Relaxed structures: SrGeBr6

In SrGeBr6, every Sr atom was replaced by Ca or Ba. Each began in the structure of SrGeBr6, and the atoms and the lattice relaxed within its symmetry.

SrGeBr6 (Fm-3m), unstable to distortion according to a learned potential, relaxed in SOGGA (VASP):
{"group": "Fm-3m", "cell": {"a": 10.908}, "sites": [["Br", "24e", 0, 0, 0.2738], ["Ge", "4b", 0, 0, 0.5], ["Sr", "4a", 0, 0, 0]]}

CaGeBr6 (Fm-3m), unstable to distortion according to a learned potential, relaxed in PBEsol (our DFT code):
{"group": "Fm-3m", "cell": {"a": 10.654}, "sites": [["Br", "24e", 0, 0, 0.2672], ["Ca", "4a", 0, 0, 0], ["Ge", "4b", 0, 0, 0.5]]}

CaGeBr6 (Fm-3m), unstable to distortion according to a learned potential, relaxed in r2SCAN (our DFT code):
{"group": "Fm-3m", "cell": {"a": 10.732}, "sites": [["Br", "24e", 0, 0, 0.2685], ["Ca", "4a", 0, 0, 0], ["Ge", "4b", 0, 0, 0.5]]}

CaGeBr6 (Fm-3m), unstable to distortion according to a learned potential, relaxed in SOGGA (VASP):
{"group": "Fm-3m", "cell": {"a": 10.633}, "sites": [["Br", "24e", 0, 0, 0.2676], ["Ca", "4a", 0, 0, 0], ["Ge", "4b", 0, 0, 0.5]]}

BaGeBr6 (Fm-3m), unstable to distortion according to a learned potential, relaxed in PBEsol (our DFT code):
{"group": "Fm-3m", "cell": {"a": 11.198}, "sites": [["Ba", "4a", 0, 0, 0], ["Br", "24e", 0, 0, 0.2788], ["Ge", "4b", 0, 0, 0.5]]}

BaGeBr6 (Fm-3m), unstable to distortion according to a learned potential, relaxed in r2SCAN (our DFT code):
{"group": "Fm-3m", "cell": {"a": 11.327}, "sites": [["Ba", "4a", 0, 0, 0], ["Br", "24e", 0, 0, 0.2806], ["Ge", "4b", 0, 0, 0.5]]}

BaGeBr6 (Fm-3m), unstable to distortion according to a learned potential, relaxed in SOGGA (VASP):
{"group": "Fm-3m", "cell": {"a": 11.166}, "sites": [["Ba", "4a", 0, 0, 0], ["Br", "24e", 0, 0, 0.279], ["Ge", "4b", 0, 0, 0.5]]}

CaGeBr6 (Fm-3m), held on the lattice of SrGeBr6, relaxed in HSE06 (our DFT code):
{"group": "Fm-3m", "cell": {"a": 11.033}, "sites": [["Br", "24e", 0, 0, 0.2731], ["Ca", "4a", 0, 0, 0], ["Ge", "4b", 0, 0, 0.5]]}

CaGeBr6 (Fm-3m), held on the lattice of SrGeBr6, relaxed in PBEsol (our DFT code):
{"group": "Fm-3m", "cell": {"a": 10.925}, "sites": [["Br", "24e", 0, 0, 0.2701], ["Ca", "4a", 0, 0, 0], ["Ge", "4b", 0, 0, 0.5]]}

CaGeBr6 (Fm-3m), held on the lattice of SrGeBr6, relaxed in r2SCAN (our DFT code):
{"group": "Fm-3m", "cell": {"a": 11.019}, "sites": [["Br", "24e", 0, 0, 0.2715], ["Ca", "4a", 0, 0, 0], ["Ge", "4b", 0, 0, 0.5]]}

CaGeBr6 (Fm-3m), held on the lattice of SrGeBr6, relaxed in SOGGA (VASP):
{"group": "Fm-3m", "cell": {"a": 10.908}, "sites": [["Br", "24e", 0, 0, 0.2706], ["Ca", "4a", 0, 0, 0], ["Ge", "4b", 0, 0, 0.5]]}
